Relaxed structures: LiAlO2

Films of LiAlO2 with (11-20) faces were cut to different thicknesses. Each has the bulk's composition, and bare surfaces. Indices refer to the conventional cell of the ordered crystal (R-3m). On the cubic axes of the simpler crystal in which Li and Al aren't told apart, (11-20) is of the type {110}. The in-plane lattice was held at the bulk's, and all atoms relaxed.

The (11-20) surface of LiAlO2 (R-3m), 5.7 Å film, relaxed in PBE (Quantum ESPRESSO):
16
Lattice="5.0576 0 0 -1.5831 4.6383 0 0 0 17.2377" pbc="T T F"
O 1.127 1.051 6.469
O 2.348 3.587 6.469
Li -0.792 2.319 6.612
Al 2.529 0 6.772
Al 1.737 2.319 7.667
Li 0 0 7.79
O 3.264 1.22 7.909
O 0.21 3.418 7.909
O 1.002 1.099 9.328
O 2.473 3.539 9.328
Li -0.792 2.319 9.448
Al 2.529 0 9.571
Al 1.737 2.319 10.466
Li 0 0 10.626
O 3.139 1.268 10.769
O 0.335 3.37 10.769

The (11-20) surface of LiAlO2 (R-3m), 7.1 Å film, relaxed in PBE (Quantum ESPRESSO):
20
Lattice="5.0576 0 0 -1.5831 4.6383 0 0 0 18.6502" pbc="T T F"
O 1.137 1.082 6.492
O 2.337 3.556 6.492
Li -0.792 2.319 6.601
Al 2.529 0 6.702
Li 0 0 7.793
Al 1.737 2.319 7.814
O 3.3 1.168 7.908
O 0.175 3.471 7.908
Al 2.529 0 9.325
O 1.084 1.195 9.325
Li -0.792 2.319 9.325
O 2.39 3.443 9.325
O 3.3 1.168 10.742
O 0.175 3.471 10.742
Al 1.737 2.319 10.836
Li 0 0 10.857
Al 2.529 0 11.948
Li -0.792 2.319 12.05
O 1.137 1.082 12.159
O 2.337 3.556 12.159

The (11-20) surface of LiAlO2 (R-3m), 8.5 Å film, relaxed in PBE (Quantum ESPRESSO):
24
Lattice="5.0576 0 0 -1.5831 4.6383 0 0 0 20.0628" pbc="T T F"
O 1.137 1.076 6.482
O 2.337 3.562 6.482
Li -0.792 2.319 6.609
Al 2.529 0 6.727
Li 0 0 7.77
Al 1.737 2.319 7.77
O 3.291 1.174 7.917
O 0.184 3.464 7.917
O 1.047 1.193 9.303
O 2.427 3.445 9.303
Al 2.529 0 9.405
Li -0.792 2.319 9.363
Li 0 0 10.7
Al 1.737 2.319 10.658
O 3.219 1.126 10.76
O 0.256 3.512 10.76
O 0.975 1.145 12.146
O 2.499 3.493 12.146
Al 2.529 0 12.292
Li -0.792 2.319 12.293
Al 1.737 2.319 13.336
Li 0 0 13.454
O 3.129 1.243 13.581
O 0.346 3.395 13.581
